Tetragonal CoTi3 from first principles

This crystal was modelled from CoAl3 (P4/mmm; itself made from CuAl3 by substitution) by replacing Al by Ti.

PBEsol: plane-wave DFT (VASP), gave the structure
PET-OMat-S: machine-learned potential, relaxed for itself
rSCAN: meta-GGA DFT (VASP), at the PBEsol geometry

Computing times, on virtual CPUs of a shared Intel Xeon server
Method | k-points | One run
PBEsol (VASP) | 14×14×5 | 3.1 min on 1 CPU
rSCAN (VASP) | 14×14×5 | 16 min on 1 CPU
PET-OMat-S | n/a | under 1 s on 1 CPU
One run is the wall time to compute the 4-atom cell from scratch, at fixed geometry with those k-points, plus any analysis of its bands, orbitals and charges, which differs between methods.

The Fermi velocity is from interpolated bands, which at times puts it 10 to 20% too low. The density of states is a broadened average over interpolated bands, and can be 20% or more from the value at the Fermi level itself. The spins were started parallel, and another order may lie lower.

The crystal is tetragonal (P4/mmm). Its primitive cell in fractional coordinates:
a, b, c = 2.953, 2.953, 6.61 Å; α, β, γ = 90°, 90°, 90°
Ti 0 0 0.5
Ti 0.5 0.5 0.2204
Ti 0.5 0.5 0.7796
Co 0 0 0

Property | PBEsol | PET-OMat-S | rSCAN
Formation energy (eV/atom) | −0.214 | −0.203 | n/a
Spin moment per atom (μB) | 0.06 | n/a | 0.18
Volume per atom (Å³) | 14.41 | 15.03 | n/a
Bulk modulus (GPa) | 144 | 128 | n/a
Density of states at E_F (states/eV per atom) | 1.21 | n/a | 0.96
Shear modulus (GPa) | 57 | 51 | n/a
Debye temperature from elasticity (K) | 427 | 409 | n/a
Highest phonon at Γ (cm⁻¹) | 272 | 272 | n/a
Mean Fermi velocity (10⁵ m/s) | 2.3 | n/a | 2.8

It has no band gap in PBEsol, and the states at the Fermi level are mainly Ti d and Co d. The force field EAM disagrees on the shear modulus, giving 32 GPa.

At 0 K, PBEsol finds no imaginary vibration at the zone centre.